Relaxed structures: Li16Nb2N8O

One point defect at a time was put into Li16Nb2N8O: Li vacancy (next to 5 Li, 3 N and 1 O); N interstitial; O interstitial. The perfect cell has 27 atoms. Its lattice was held, and the atoms relaxed.

A neutral Li vacancy (next to 5 Li, 3 N and 1 O) in Li16Nb2N8O (R-3), 27-atom cell, spin-polarized, relaxed in PBE (VASP):
26
Lattice="5.9736 0 0 -2.9868 -5.1733 0 0 3.4489 -8.4804" pbc="T T T"
O 5.811 3.427 -8.449
N 0.038 0.051 -8.302
Li -1.992 -0.233 -8.128
Li 0.848 -1.852 -8.034
Li 1.193 2.101 -7.98
Li 2.838 -1.707 -6.55
Li 3.044 1.592 -6.467
Nb 0.024 0.058 -6.352
N 0.904 -1.578 -5.695
N 4.149 0.022 -5.689
N 0.948 1.655 -5.71
Li -1.206 -1.867 -4.951
Li 2.286 -0.105 -4.852
Li 1.942 -3.139 -4.848
Li -1.953 -3.68 -3.608
Li 0.683 -1.632 -3.559
Li 4.268 0.159 -3.545
N -1.169 -1.751 -2.753
N 2.05 -0.12 -2.834
N 2.043 -3.307 -2.742
Nb 2.956 -1.705 -2.092
Li -0.086 -3.576 -1.952
Li 0.191 0.04 -1.831
Li 1.894 -3.556 -0.52
Li -0.849 -1.74 -0.534
N 3.047 -1.868 -0.142

A neutral N interstitial in Li16Nb2N8O (R-3), 27-atom cell, spin-polarized, relaxed in PBE (VASP):
28
Lattice="5.9736 0 0 -2.9868 -5.1733 0 0 3.4489 -8.4804" pbc="T T T"
N -0.006 0.025 -8.309
Li 3.732 -0.037 -7.978
Li 0.991 -1.832 -7.937
Li 1.13 1.8 -7.873
Li 2.827 -1.937 -6.595
Nb -0.057 0.001 -6.339
Li 2.943 1.864 -6.333
N 3.883 -0.5 -6.064
N 0.876 -1.552 -5.69
N 0.964 1.598 -5.712
N 4.157 0.586 -5.285
Li -1.29 -1.945 -4.85
Li 2.239 -0.078 -4.933
Li 2.072 -3.049 -4.759
Li 0.708 -1.553 -3.596
Li 1.018 1.417 -3.581
Li 4.125 0.287 -3.383
N -1.145 -1.693 -2.761
N 2.045 -3.295 -2.683
N 2.042 -0.089 -2.716
Li -0.067 -3.365 -2.072
Nb 2.979 -1.701 -2.1
Li 0.004 -0.022 -1.961
Li 1.835 -3.58 -0.643
Li -0.853 -1.739 -0.557
Li 1.913 0.156 -0.588
N 2.991 -1.711 -0.137
O 5.919 -0.037 -0.051

A neutral O interstitial in Li16Nb2N8O (R-3), 27-atom cell, relaxed in PBE (VASP):
28
Lattice="5.9736 0 0 -2.9868 -5.1733 0 0 3.4489 -8.4804" pbc="T T T"
N 0.005 -0.005 -8.266
Li 0.973 -1.829 -7.982
Li 1.111 1.801 -7.912
Li 3.655 -0.027 -7.674
Li 2.763 -2.044 -6.569
Li 2.945 1.923 -6.405
Nb -0.02 0.001 -6.31
O 3.967 -0.866 -5.902
N 1.003 1.515 -5.706
N 0.913 -1.588 -5.648
N 4.121 0.613 -5.581
Li 2.286 -0.103 -4.967
Li -1.162 -2.068 -4.792
Li 1.993 -3.084 -4.727
Li 0.743 -1.513 -3.581
Li 0.996 1.364 -3.552
Li 4.171 0.235 -3.549
N 2.062 -3.322 -2.701
N -1.122 -1.714 -2.745
N 2.07 -0.097 -2.738
Li -0.004 -3.4 -2.119
Nb 2.992 -1.708 -2.107
Li -0.072 -0.062 -1.93
Li 1.883 -3.572 -0.627
Li 1.853 0.215 -0.604
Li -0.893 -1.818 -0.514
N 2.967 -1.731 -0.148
O 5.892 -0.052 -0.015
